Orthorhombic TiPdZn2 from first principles

This crystal was built from TiPdAu2 (Pmmn) by replacing Au by Zn.

Our DFT code relaxed the cell in r2SCAN, with our DFT code's soft PAW datasets, plane waves to 500 eV, Gaussian smearing of 0.1 eV. That geometry also served for the hybrid HSE06 (our DFT code). A copy was also relaxed with PBEsol (our DFT code) and the machine-learned potential MACE-MPA-0.

Computing times, on virtual CPUs of a shared AMD EPYC server
Method | k-points | One run
r2SCAN (our DFT code) | 8×7×8 | 95 s on 1 CPU
PBEsol (our DFT code) | 8×7×8 | 60 s on 1 CPU
SCAN (VASP) | 8×7×8 | not given
HSE06 (our DFT code) | 7×6×7 | 83 s on 6 CPUs
MACE-MPA-0 | n/a | under 1 s on 1 CPU
One run is the wall time to compute the 8-atom cell from scratch, at fixed geometry with those k-points, plus any analysis of its bands, orbitals and charges, which differs between methods.

The resistivity is only the part that phonons cause in a perfect, ordered crystal, by the Boltzmann equation with harmonic phonons and no thermal expansion. In tests, half of 74 compounds measured 1.1 to 2 times r2SCAN's value, or 1.2 to 2.1 times PBEsol's, in part from their defects. A quarter measured more, carbides often several times as much, and a few about a third less than was computed. The mean over directions is the inverse of the mean conductivity, and is near a polycrystal's value. HSE06 tends to make a metal's bands too wide and its moments too large, so a GGA is often nearer to measurement. The density of states is a broadened average over interpolated bands, and can be 20% or more from the value at the Fermi level itself.

The crystal is orthorhombic, Pmmn (No. 59, origin choice 1), with a = 4.389 Å, b = 5.910 Å, c = 4.458 Å. Its sites are Ti 2a (0, 0, 0.830); Pd 2b (1/2, 0, 0.182); Zn 4e (0, 0.254, 0.323).

Property | r2SCAN | HSE06 | PBEsol | MACE-MPA-0
Formation energy (eV/atom) | −0.411 | n/a | −0.415 | −0.395
Volume per atom (Å³) | 14.45 | n/a | 14.18 | 14.87
Resistivity from phonons at 300 K (mean over directions), in μΩ cm | 46.3 | n/a | 45.7 | n/a
Bulk modulus (GPa) | n/a | n/a | 141 | 123
Density of states at E_F (states/eV per atom) | 0.46 | 0.28 | 0.49 | n/a
Shear modulus (GPa) | n/a | n/a | 55 | 54

It has no band gap in r2SCAN, and the states at the Fermi level are mainly Ti d. It has none in HSE06 either.

At 0 K, r2SCAN finds no imaginary vibration in a supercell of 96 atoms.